Relaxed structures: IrCoSi4

In IrCoSi4, every Ir atom was replaced by Ni, Pd or Pt. Each began in the structure of IrCoSi4, and the atoms and the lattice relaxed within its symmetry.

NiCoSi4 (R-3m), relaxed in r2SCAN (VASP):
{"group": "R-3m", "cell": {"a": 3.766, "c": 37.071}, "sites": [["Co", "6c", 0, 0, 0.1246], ["Ni", "6c", 0, 0, 0.3746], ["Si", "6c", 0, 0, 0.064], ["Si", "6c", 0, 0, 0.1868], ["Si", "6c", 0, 0, 0.3121], ["Si", "6c", 0, 0, 0.4391]]}

PdCoSi4 (R-3m), relaxed in r2SCAN (VASP):
{"group": "R-3m", "cell": {"a": 3.842, "c": 39.621}, "sites": [["Co", "6c", 0, 0, 0.1276], ["Pd", "6c", 0, 0, 0.3776], ["Si", "6c", 0, 0, 0.0716], ["Si", "6c", 0, 0, 0.1857], ["Si", "6c", 0, 0, 0.3148], ["Si", "6c", 0, 0, 0.4435]]}

NiCoSi4 (R-3m), held on the lattice of IrCoSi4, relaxed in r2SCAN (VASP):
{"group": "R-3m", "cell": {"a": 3.844, "c": 38.991}, "sites": [["Co", "6c", 0, 0, 0.1247], ["Ni", "6c", 0, 0, 0.3747], ["Si", "6c", 0, 0, 0.065], ["Si", "6c", 0, 0, 0.1862], ["Si", "6c", 0, 0, 0.3127], ["Si", "6c", 0, 0, 0.4389]]}

NiCoSi4 (R-3m), held on the lattice of IrCoSi4, relaxed in PBEsol (VASP):
{"group": "R-3m", "cell": {"a": 3.847, "c": 38.915}, "sites": [["Co", "6c", 0, 0, 0.1248], ["Ni", "6c", 0, 0, 0.3748], ["Si", "6c", 0, 0, 0.065], ["Si", "6c", 0, 0, 0.1863], ["Si", "6c", 0, 0, 0.3126], ["Si", "6c", 0, 0, 0.439]]}
